Relaxed structures: Hg4TeS3

In Hg4TeS3, one Te atom in 4 was replaced by Cl, I or Bi. All runs used one cell of 32 atoms, in which the atoms and the lattice relaxed.

Hg4TeS3 (P-43m), relaxed in r2SCAN:
{"group": "P-43m", "cell": {"a": 6.093}, "sites": [["Hg", "4e", 0.2366, 0.2366, 0.7634], ["S", "3d", 0, 0, 0.5], ["Te", "1b", 0.5, 0.5, 0.5]]}

Hg4TeS3 (P-43m), relaxed in r2SCAN+rVV10+SOC:
{"group": "P-43m", "cell": {"a": 6.033}, "sites": [["Hg", "4e", 0.2363, 0.2363, 0.7637], ["S", "3d", 0, 0, 0.5], ["Te", "1b", 0.5, 0.5, 0.5]]}

Cl substituting for Te in Hg4TeS3 (P-43m), 1 in 4, relaxed in r2SCAN:
{"group": "I-43m", "cell": {"a": 12.174}, "sites": [["Cl", "2a", 0, 0, 0], ["Hg", "8c", 0.1364, 0.1364, 0.1364], ["Hg", "24g", 0.1272, 0.3656, 0.3656], ["S", "24g", 0.0028, 0.2467, 0.7533], ["Te", "6b", 0, 0, 0.5]]}

Cl substituting for Te in Hg4TeS3 (P-43m), 1 in 4, relaxed in PBEsol:
{"group": "I-43m", "cell": {"a": 12.061}, "sites": [["Cl", "2a", 0, 0, 0], ["Hg", "8c", 0.1358, 0.1358, 0.1358], ["Hg", "24g", 0.1279, 0.3658, 0.3658], ["S", "24g", 0.0026, 0.247, 0.753], ["Te", "6b", 0, 0, 0.5]]}

I substituting for Te in Hg4TeS3 (P-43m), 1 in 4, relaxed in r2SCAN:
{"group": "I-43m", "cell": {"a": 12.239}, "sites": [["Hg", "8c", 0.144, 0.144, 0.144], ["Hg", "24g", 0.1308, 0.3687, 0.3687], ["I", "2a", 0, 0, 0], ["S", "24g", 0.0008, 0.2499, 0.7501], ["Te", "6b", 0, 0, 0.5]]}

I substituting for Te in Hg4TeS3 (P-43m), 1 in 4, relaxed in PBEsol:
{"group": "I-43m", "cell": {"a": 12.121}, "sites": [["Hg", "8c", 0.1428, 0.1428, 0.1428], ["Hg", "24g", 0.1308, 0.3683, 0.3683], ["I", "2a", 0, 0, 0], ["S", "24g", 0.001, 0.2498, 0.7502], ["Te", "6b", 0, 0, 0.5]]}

Bi substituting for Te in Hg4TeS3 (P-43m), 1 in 4, relaxed in r2SCAN:
{"group": "I-43m", "cell": {"a": 12.208}, "sites": [["Bi", "2a", 0, 0, 0], ["Hg", "8c", 0.1312, 0.1312, 0.1312], ["Hg", "24g", 0.1312, 0.1312, 0.6327], ["S", "24g", 0.0007, 0.2515, 0.7485], ["Te", "6b", 0, 0, 0.5]]}

Bi substituting for Te in Hg4TeS3 (P-43m), 1 in 4, relaxed in PBEsol:
{"group": "I-43m", "cell": {"a": 12.096}, "sites": [["Bi", "2a", 0, 0, 0], ["Hg", "8c", 0.1318, 0.1318, 0.1318], ["Hg", "24g", 0.1315, 0.1315, 0.6326], ["S", "24g", 0.0007, 0.2513, 0.7487], ["Te", "6b", 0, 0, 0.5]]}

Bi substituting for Te in Hg4TeS3 (P-43m), 1 in 4, relaxed in r2SCAN+rVV10+SOC:
{"group": "I-43m", "cell": {"a": 12.088}, "sites": [["Bi", "2a", 0, 0, 0], ["Hg", "8c", 0.1324, 0.1324, 0.1324], ["Hg", "24g", 0.1314, 0.1314, 0.6327], ["S", "24g", 0.0005, 0.2512, 0.7488], ["Te", "6b", 0, 0, 0.5]]}
